Relaxed structures: SrV3O7

In SrV3O7, one V atom in 12 (10-fold site) was replaced by Mn or Sn. All runs used one cell of 44 atoms, in which the atoms and the lattice relaxed.

Mn substituting for V (10-fold site) in SrV3O7 (Pmmn), 1 in 12, spin-polarized, relaxed in HSE06:
44
Lattice="-5.2801 0.0198 -5.6005 5.2801 0.0198 -5.6005 0 -10.3828 0.0387" pbc="T T T"
O -0.005 -8.358 -10.552
O 0.022 -1.956 -10.594
V -0.01 -7.96 -9.004
V 0.004 -2.362 -9.046
O -1.243 -3.809 -8.666
O -1.256 -6.527 -8.617
O 1.24 -6.509 -8.642
O 1.249 -3.799 -8.63
O -1.392 -9 -8.086
O 1.392 -8.986 -8.078
O -1.392 -1.333 -8.137
O 1.393 -1.324 -8.116
Mn 2.64 -7.579 -7.928
V -0.01 -5.154 -7.936
V -2.64 -2.782 -7.756
V -2.64 -7.557 -7.689
V 2.64 -2.774 -7.709
Sr 0.007 0.022 -6.401
O 2.64 -7.098 -6.347
O -0.033 -5.148 -6.335
O -2.64 -3.171 -6.204
O 2.64 -3.179 -6.162
O -2.64 -7.169 -6.135
O 0.005 -8.377 -4.951
O -0.022 -1.976 -4.994
Sr 2.64 -5.261 -4.839
Sr -2.64 -5.139 -4.774
O -2.64 0.015 -4.808
O 2.64 0.007 -4.828
V 0.01 -7.98 -3.404
V -0.004 -2.381 -3.445
V -2.64 0.004 -3.209
V 2.64 0.005 -3.227
O 1.243 -3.828 -3.066
O -1.24 -6.528 -3.041
O 1.256 -6.547 -3.017
O -1.249 -3.819 -3.03
O -1.392 -9.005 -2.477
O 1.392 -9.02 -2.486
O 1.392 -1.353 -2.537
O -1.393 -1.344 -2.515
V 0.01 -5.174 -2.335
Sr -0.007 0.002 -0.801
O 0.033 -5.168 -0.735

Mn substituting for V (10-fold site) in SrV3O7 (Pmmn), 1 in 12, spin-polarized, relaxed in PBEsol:
44
Lattice="-5.2476 0.0209 -5.4391 5.2476 0.0209 -5.4391 0 -10.3729 0.0396" pbc="T T T"
O 0.025 -2.012 -10.382
O 0.009 -8.283 -10.333
V -0.001 -7.936 -8.758
V 0.005 -2.371 -8.804
O 1.214 -6.482 -8.373
O -1.233 -3.806 -8.392
O -1.248 -6.521 -8.339
O 1.237 -3.796 -8.344
O -1.385 -8.999 -7.888
O 1.369 -8.994 -7.861
O -1.388 -1.323 -7.932
O 1.39 -1.309 -7.912
Mn 2.624 -7.589 -7.69
V -0.016 -5.148 -7.654
V -2.624 -2.765 -7.514
V 2.624 -2.752 -7.465
V -2.624 -7.567 -7.449
Sr 0 0.022 -6.209
O 2.624 -7.131 -6.073
O -0.037 -5.158 -6.029
O -2.624 -7.233 -5.865
O -2.624 -3.109 -5.933
O 2.624 -3.111 -5.89
O -0.009 -8.304 -4.894
O -0.025 -2.033 -4.943
O 2.624 0.005 -4.82
O -2.624 -10.346 -4.739
Sr 2.624 -5.25 -4.701
Sr -2.624 -5.145 -4.638
V -0.005 -2.392 -3.365
V 0.001 -7.957 -3.319
V 2.624 0.003 -3.196
V -2.624 -10.353 -3.118
O 1.233 -3.827 -2.953
O -1.214 -6.503 -2.934
O 1.248 -6.542 -2.9
O -1.237 -3.817 -2.905
O -1.39 -1.33 -2.473
O 1.388 -1.344 -2.493
O -1.369 -9.015 -2.422
O 1.385 -9.02 -2.449
V 0.016 -5.169 -2.215
Sr 0 0.001 -0.77
O 0.037 -5.178 -0.59

Mn substituting for V (10-fold site) in SrV3O7 (Pmmn), 1 in 12, spin-polarized, relaxed in r2SCAN:
44
Lattice="-5.275 0.0209 -5.4239 5.275 0.0209 -5.4239 0 -10.4368 0.0393" pbc="T T T"
O 0.023 -2.051 -10.366
O -0.006 -8.308 -10.322
V 0.005 -2.399 -8.789
V -0.009 -7.973 -8.747
O -1.241 -3.835 -8.352
O -1.256 -6.555 -8.297
O 1.234 -6.528 -8.335
O 1.247 -3.824 -8.311
O -1.391 -9.056 -7.873
O 1.385 -9.043 -7.859
O -1.392 -1.33 -7.924
O 1.394 -1.32 -7.901
Mn 2.637 -7.636 -7.67
V -0.011 -5.18 -7.615
V -2.637 -2.768 -7.483
V -2.637 -7.626 -7.411
V 2.637 -2.759 -7.432
Sr 0.006 0.023 -6.194
O 2.637 -7.216 -6.057
O -0.034 -5.182 -5.993
O -2.637 -3.099 -5.903
O 2.637 -3.111 -5.857
O -2.637 -7.3 -5.828
O 0.006 -8.329 -4.898
O -0.023 -2.072 -4.942
O -2.637 0.019 -4.792
O 2.637 0.007 -4.82
Sr 2.637 -5.283 -4.68
Sr -2.637 -5.168 -4.627
V -0.005 -2.42 -3.365
V 0.009 -7.994 -3.323
V -2.637 0.01 -3.172
V 2.637 0.004 -3.197
O 1.256 -6.575 -2.873
O -1.234 -6.549 -2.911
O 1.241 -3.856 -2.928
O -1.247 -3.845 -2.887
O 1.392 -1.351 -2.5
O -1.394 -1.341 -2.477
O -1.385 -9.064 -2.436
O 1.391 -9.076 -2.449
V 0.011 -5.2 -2.191
Sr -0.006 0.002 -0.77
O 0.034 -5.202 -0.569

Sn substituting for V (10-fold site) in SrV3O7 (Pmmn), 1 in 12, spin-polarized, relaxed in HSE06:
44
Lattice="-5.3098 -0.0116 -5.6503 5.3098 -0.0116 -5.6503 0 -10.4227 -0.023" pbc="T T T"
O 0.042 -8.486 -10.715
O -0.013 -2.016 -10.693
V -0.02 -8.053 -9.178
V -0.004 -2.414 -9.142
O -1.245 -6.592 -8.756
O 1.225 -6.585 -8.764
O 1.244 -3.871 -8.772
O -1.257 -3.84 -8.729
O -1.409 -9.072 -8.263
O 1.366 -9.122 -8.233
O -1.402 -1.37 -8.226
O 1.404 -1.397 -8.232
V -0.025 -5.218 -8.063
V -2.655 -7.617 -7.869
V 2.655 -2.848 -7.859
V -2.655 -2.809 -7.821
Sn 2.655 -7.601 -7.687
O -0.045 -5.214 -6.465
Sr -0.031 -0.036 -6.493
O -2.655 -7.211 -6.319
O -2.655 -3.198 -6.267
O 2.655 -3.234 -6.31
O 2.655 -7.161 -5.887
O -0.042 -8.474 -5.065
O 0.013 -2.004 -5.043
Sr -2.655 -5.215 -4.877
O -2.655 -0.028 -4.865
O 2.655 -0.03 -4.885
Sr 2.655 -5.169 -4.803
V 0.02 -8.042 -3.528
V 0.004 -2.402 -3.492
V 2.655 -10.425 -3.31
V -2.655 -0.035 -3.266
O -1.225 -6.573 -3.114
O 1.245 -6.58 -3.106
O -1.244 -3.859 -3.122
O 1.257 -3.828 -3.079
O -1.366 -9.11 -2.583
O 1.409 -9.06 -2.613
O -1.404 -1.386 -2.582
O 1.402 -1.358 -2.576
V 0.025 -5.206 -2.413
O 0.045 -5.202 -0.815
Sr 0.031 -0.024 -0.843

Sn substituting for V (10-fold site) in SrV3O7 (Pmmn), 1 in 12, spin-polarized, relaxed in PBEsol:
44
Lattice="-5.2829 -0.0213 -5.4444 5.2829 -0.0213 -5.4444 0 -10.4247 -0.0404" pbc="T T T"
O 0.065 -8.423 -10.463
O -0.022 -2.111 -10.421
V -0.013 -8.046 -8.893
V -0.005 -2.448 -8.838
O -1.227 -6.595 -8.411
O 1.215 -6.595 -8.414
O -1.246 -3.857 -8.366
O 1.232 -3.895 -8.425
O 1.354 -9.156 -7.993
O -1.409 -9.091 -8.037
O -1.402 -1.374 -7.973
O 1.403 -1.41 -7.978
V -0.022 -5.236 -7.707
V -2.641 -7.646 -7.595
V 2.641 -2.848 -7.564
V -2.641 -2.8 -7.509
Sn 2.641 -7.653 -7.321
Sr -0.045 -0.045 -6.262
O -0.027 -5.238 -6.085
O -2.641 -7.291 -6.016
O 2.641 -3.171 -5.983
O -2.641 -3.138 -5.925
O 2.641 -7.262 -5.492
O -0.065 -8.402 -5.019
O 0.022 -2.09 -4.977
O 2.641 -0.033 -4.875
O -2.641 -0.027 -4.836
Sr -2.641 -5.239 -4.7
Sr 2.641 -5.161 -4.616
V 0.013 -8.025 -3.449
V 0.005 -2.426 -3.393
V 2.641 -10.429 -3.293
V -2.641 -0.035 -3.213
O -1.215 -6.574 -2.969
O 1.227 -6.574 -2.967
O -1.232 -3.873 -2.981
O 1.246 -3.836 -2.922
O 1.409 -9.069 -2.593
O -1.354 -9.135 -2.549
O -1.403 -1.388 -2.533
O 1.402 -1.353 -2.529
V 0.022 -5.215 -2.263
Sr 0.045 -0.024 -0.817
O 0.027 -5.217 -0.641

Sn substituting for V (10-fold site) in SrV3O7 (Pmmn), 1 in 12, spin-polarized, relaxed in r2SCAN:
44
Lattice="-5.3067 -0.0215 -5.4235 5.3067 -0.0215 -5.4235 0 -10.4874 -0.0404" pbc="T T T"
O 0.062 -8.449 -10.435
O -0.016 -2.157 -10.397
V -0.014 -8.081 -8.867
V -0.005 -2.479 -8.814
O -1.234 -6.632 -8.367
O 1.229 -6.636 -8.36
O 1.243 -3.921 -8.372
O -1.254 -3.887 -8.322
O 1.365 -9.206 -7.968
O -1.41 -9.149 -8.016
O -1.405 -1.382 -7.96
O 1.404 -1.413 -7.961
V -0.019 -5.269 -7.657
V -2.653 -7.706 -7.555
V -2.653 -2.805 -7.474
V 2.653 -2.847 -7.518
Sn 2.653 -7.718 -7.315
Sr -0.043 -0.048 -6.236
O -2.653 -7.361 -5.977
O -0.033 -5.268 -6.037
O 2.653 -3.152 -5.936
O -2.653 -3.127 -5.89
O 2.653 -7.314 -5.495
O -0.062 -8.428 -5.012
O 0.016 -2.136 -4.973
O 2.653 -0.031 -4.877
O -2.653 -0.027 -4.84
Sr -2.653 -5.266 -4.681
Sr 2.653 -5.201 -4.607
V 0.014 -8.06 -3.444
V 0.005 -2.458 -3.391
V 2.653 -10.491 -3.296
V -2.653 -0.038 -3.219
O -1.229 -6.615 -2.937
O 1.234 -6.61 -2.944
O -1.243 -3.899 -2.949
O 1.254 -3.866 -2.899
O 1.41 -9.127 -2.592
O -1.365 -9.184 -2.545
O -1.404 -1.391 -2.538
O 1.405 -1.36 -2.536
V 0.019 -5.247 -2.233
Sr 0.043 -0.026 -0.813
O 0.033 -5.246 -0.613
